HfTiW2O8 (P1)

This crystal was derived from HfWO4 (Pc; itself made from HfO2 by substitution) by replacing 50% of the Hf by Ti in an ordered pattern.

Structure relaxed by PBEsol in the program VASP. Relaxed separately: the machine-learned potential PET-OMat-S.

Computing times, on virtual CPUs of a shared server
Method | k-points | One run
PBEsol (VASP) | 6×6×6 | 4.2 min on 4 CPUs
LAK (VASP) | 6×6×6 | 2.8 min on 16 CPUs
PET-OMat-S | n/a | under 1 s on 1 CPU
One run is the wall time to compute the 12-atom cell from scratch, at fixed geometry with those k-points, plus any analysis of its bands, orbitals and charges, which differs between methods.

The density of states is a broadened average over interpolated bands, and can be 20% or more from the value at the Fermi level itself.

The crystal is triclinic (P1). Its primitive cell in POSCAR format:
HfTiW2O8
1.0
-1.0724 -0.0138 -4.8453
-0.0099 4.933 0.0161
5.2127 -0.0104 0.0075
O Ti Hf W
8 1 1 2
Direct
0.4391 0.4929 0.9832
0.5707 0.0026 0.5202
0.5749 0.0035 0.0154
0.4369 0.4959 0.488
0.0592 0.0802 0.3575
0.9248 0.5732 0.1386
0.9288 0.4249 0.6435
0.0557 0.9294 0.8453
0.2863 0.1913 0.7081
0.2869 0.8047 0.2063
0.7178 0.703 0.7927
0.7188 0.2984 0.3011

Property | PBEsol | PET-OMat-S
Formation energy (eV/atom) | −2.552 | n/a
Volume per atom (Å³) | 10.38 | 11.26
Bulk modulus (GPa) | n/a | 207
Density of states within 0.4 eV of E_F (states/eV per atom) | 0.42 | n/a

It has no band gap in PBEsol, and the states at the Fermi level are mainly W d and Ti d.

At 0 K, PET-OMat-S finds no imaginary vibration at the zone centre.